Relaxed structures: In2Al6As7Sb

In In2Al6As7Sb, every Sb atom was replaced by P or Bi. Each began in the structure of In2Al6As7Sb, and the atoms and the lattice relaxed within its symmetry.

In2Al6As7Sb (P3m1), relaxed in PBEsol (VASP):
{"group": "P3m1", "cell": {"a": 4.11, "c": 27.214}, "sites": [["Al", "1a", 0, 0, 0.1203], ["Al", "1a", 0, 0, 0.3588], ["Al", "1a", 0, 0, 0.8814], ["Al", "1c", "2/3", "1/3", 0.0008], ["Al", "1c", "2/3", "1/3", 0.2397], ["Al", "1c", "2/3", "1/3", 0.7618], ["As", "1a", 0, 0, 0.2113], ["As", "1a", 0, 0, 0.7334], ["As", "1a", 0, 0, 0.9723], ["As", "1c", "2/3", "1/3", 0.0918], ["As", "1c", "2/3", "1/3", 0.3309], ["As", "1c", "2/3", "1/3", 0.5996], ["As", "1c", "2/3", "1/3", 0.8527], ["In", "1a", 0, 0, 0.6366], ["In", "1c", "2/3", "1/3", 0.5042], ["Sb", "1a", 0, 0, 0.4565]]}

In2Al6As7Sb (P3m1), relaxed in SCAN+rVV10 (VASP):
{"group": "P3m1", "cell": {"a": 4.096, "c": 27.179}, "sites": [["Al", "1a", 0, 0, 0.1207], ["Al", "1a", 0, 0, 0.3593], ["Al", "1a", 0, 0, 0.8814], ["Al", "1c", "2/3", "1/3", 0.0013], ["Al", "1c", "2/3", "1/3", 0.2405], ["Al", "1c", "2/3", "1/3", 0.7617], ["As", "1a", 0, 0, 0.2115], ["As", "1a", 0, 0, 0.733], ["As", "1a", 0, 0, 0.9722], ["As", "1c", "2/3", "1/3", 0.0921], ["As", "1c", "2/3", "1/3", 0.3313], ["As", "1c", "2/3", "1/3", 0.5989], ["As", "1c", "2/3", "1/3", 0.8525], ["In", "1a", 0, 0, 0.6358], ["In", "1c", "2/3", "1/3", 0.5033], ["Sb", "1a", 0, 0, 0.4565]]}

In2Al6As7P (P3m1), relaxed in PBEsol (VASP):
{"group": "P3m1", "cell": {"a": 4.06, "c": 26.724}, "sites": [["Al", "1a", 0, 0, 0.1248], ["Al", "1a", 0, 0, 0.3697], ["Al", "1a", 0, 0, 0.8798], ["Al", "1c", "2/3", "1/3", 0.0023], ["Al", "1c", "2/3", "1/3", 0.2473], ["Al", "1c", "2/3", "1/3", 0.7572], ["As", "1a", 0, 0, 0.2172], ["As", "1a", 0, 0, 0.7275], ["As", "1a", 0, 0, 0.9722], ["As", "1c", "2/3", "1/3", 0.0947], ["As", "1c", "2/3", "1/3", 0.3396], ["As", "1c", "2/3", "1/3", 0.5904], ["As", "1c", "2/3", "1/3", 0.8497], ["In", "1a", 0, 0, 0.6291], ["In", "1c", "2/3", "1/3", 0.4924], ["P", "1a", 0, 0, 0.4583]]}

In2Al6As7P (P3m1), relaxed in SCAN+rVV10 (VASP):
{"group": "P3m1", "cell": {"a": 4.047, "c": 26.69}, "sites": [["Al", "1a", 0, 0, 0.1249], ["Al", "1a", 0, 0, 0.3695], ["Al", "1a", 0, 0, 0.8802], ["Al", "1c", "2/3", "1/3", 0.0027], ["Al", "1c", "2/3", "1/3", 0.2473], ["Al", "1c", "2/3", "1/3", 0.7572], ["As", "1a", 0, 0, 0.2171], ["As", "1a", 0, 0, 0.7274], ["As", "1a", 0, 0, 0.9725], ["As", "1c", "2/3", "1/3", 0.0948], ["As", "1c", "2/3", "1/3", 0.3394], ["As", "1c", "2/3", "1/3", 0.5902], ["As", "1c", "2/3", "1/3", 0.8497], ["In", "1a", 0, 0, 0.6288], ["In", "1c", "2/3", "1/3", 0.4923], ["P", "1a", 0, 0, 0.4578]]}

In2Al6As7P (P3m1), relaxed in r2SCAN50 (VASP):
{"group": "P3m1", "cell": {"a": 4.013, "c": 26.482}, "sites": [["Al", "1a", 0, 0, 0.1247], ["Al", "1a", 0, 0, 0.3696], ["Al", "1a", 0, 0, 0.8798], ["Al", "1c", "2/3", "1/3", 0.0023], ["Al", "1c", "2/3", "1/3", 0.2472], ["Al", "1c", "2/3", "1/3", 0.7573], ["As", "1a", 0, 0, 0.217], ["As", "1a", 0, 0, 0.7274], ["As", "1a", 0, 0, 0.972], ["As", "1c", "2/3", "1/3", 0.0945], ["As", "1c", "2/3", "1/3", 0.3394], ["As", "1c", "2/3", "1/3", 0.5907], ["As", "1c", "2/3", "1/3", 0.8496], ["In", "1a", 0, 0, 0.6291], ["In", "1c", "2/3", "1/3", 0.4929], ["P", "1a", 0, 0, 0.4585]]}

In2Al6As7Bi (P3m1), unstable to distortion according to a learned potential, relaxed in PBEsol (VASP):
{"group": "P3m1", "cell": {"a": 4.105, "c": 27.513}, "sites": [["Al", "1a", 0, 0, 0.1188], ["Al", "1a", 0, 0, 0.3542], ["Al", "1a", 0, 0, 0.8824], ["Al", "1c", "2/3", "1/3", 0.0006], ["Al", "1c", "2/3", "1/3", 0.2368], ["Al", "1c", "2/3", "1/3", 0.7641], ["As", "1a", 0, 0, 0.2089], ["As", "1a", 0, 0, 0.736], ["As", "1a", 0, 0, 0.9723], ["As", "1c", "2/3", "1/3", 0.0906], ["As", "1c", "2/3", "1/3", 0.3272], ["As", "1c", "2/3", "1/3", 0.6031], ["As", "1c", "2/3", "1/3", 0.8539], ["Bi", "1a", 0, 0, 0.4543], ["In", "1a", 0, 0, 0.6402], ["In", "1c", "2/3", "1/3", 0.5086]]}

In2Al6As7Bi (P3m1), unstable to distortion according to a learned potential, relaxed in SCAN+rVV10 (VASP):
{"group": "P3m1", "cell": {"a": 4.091, "c": 27.477}, "sites": [["Al", "1a", 0, 0, 0.12], ["Al", "1a", 0, 0, 0.3551], ["Al", "1a", 0, 0, 0.8821], ["Al", "1c", "2/3", "1/3", 0.0012], ["Al", "1c", "2/3", "1/3", 0.2381], ["Al", "1c", "2/3", "1/3", 0.7632], ["As", "1a", 0, 0, 0.2099], ["As", "1a", 0, 0, 0.7349], ["As", "1a", 0, 0, 0.9721], ["As", "1c", "2/3", "1/3", 0.0913], ["As", "1c", "2/3", "1/3", 0.3281], ["As", "1c", "2/3", "1/3", 0.6019], ["As", "1c", "2/3", "1/3", 0.8531], ["Bi", "1a", 0, 0, 0.4544], ["In", "1a", 0, 0, 0.639], ["In", "1c", "2/3", "1/3", 0.5075]]}
